Computed properties of AuSbO4 (C2/c)

AuSbO4 was derived from AuAsO4 (C2/c) by replacing As by Sb.

Method
VASP relaxed the cell in PBE, with PBE PAW potentials (O, Sb, Au), a 520 eV cutoff, Gaussian smearing of 0.02 eV. That geometry also served for the hybrid HSE06@PBE (GPAW). A copy was also relaxed with the machine-learned potential MACE-MPA-0+D3(BJ).

Computing times, on virtual CPUs of a shared server
Method | k-points | One run
PBE (VASP) | 5×5×3 | not given
HSE06@PBE (GPAW) | 3×3×2 | 3.5 min on 4 CPUs
MACE-MPA-0+D3(BJ) | n/a | under 1 s on 1 CPU
One run is the wall time to compute the 12-atom cell from scratch, at fixed geometry with those k-points, plus any analysis of its bands, orbitals and charges, which differs between methods.

The cell's proportions changed by 34% as it relaxed.

Structure
{"space_group": "C2/c (No. 15)", "abc_angstrom": [8.759, 7.215, 6.615], "angles": [90, 93.54, 90], "sites": [["O", "8f", 0.0284, 0.1816, 0.0316], ["O", "8f", 0.2822, 0.4255, 0.2333], ["Sb", "4e", 0, 0.0169, 0.75], ["Au", "4c", 0.25, 0.25, 0]]}

Sb has 6 O at 1.95 to 2.21 Å; Au has 4 O at 2.00 to 2.03 Å.

Stability
At 0 K, MACE-MPA-0+D3(BJ) finds no imaginary vibration at the zone centre.

Properties
Property | Method and value
Band gap (eV) | PBE gives 1.87, HSE06@PBE gives 3.43
Formation energy (eV/atom) | PBE gives −0.763, MACE-MPA-0+D3(BJ) gives −0.865
Volume per atom (Å³) | PBE gives 17.39, MACE-MPA-0+D3(BJ) gives 16.92
Bulk modulus (GPa) | MACE-MPA-0+D3(BJ) gives 36

In PBE the gap is nearly direct; the valence edge is mainly O p and Au d. In Quantum ESPRESSO, PBE gives a formation energy of −0.693 eV/atom.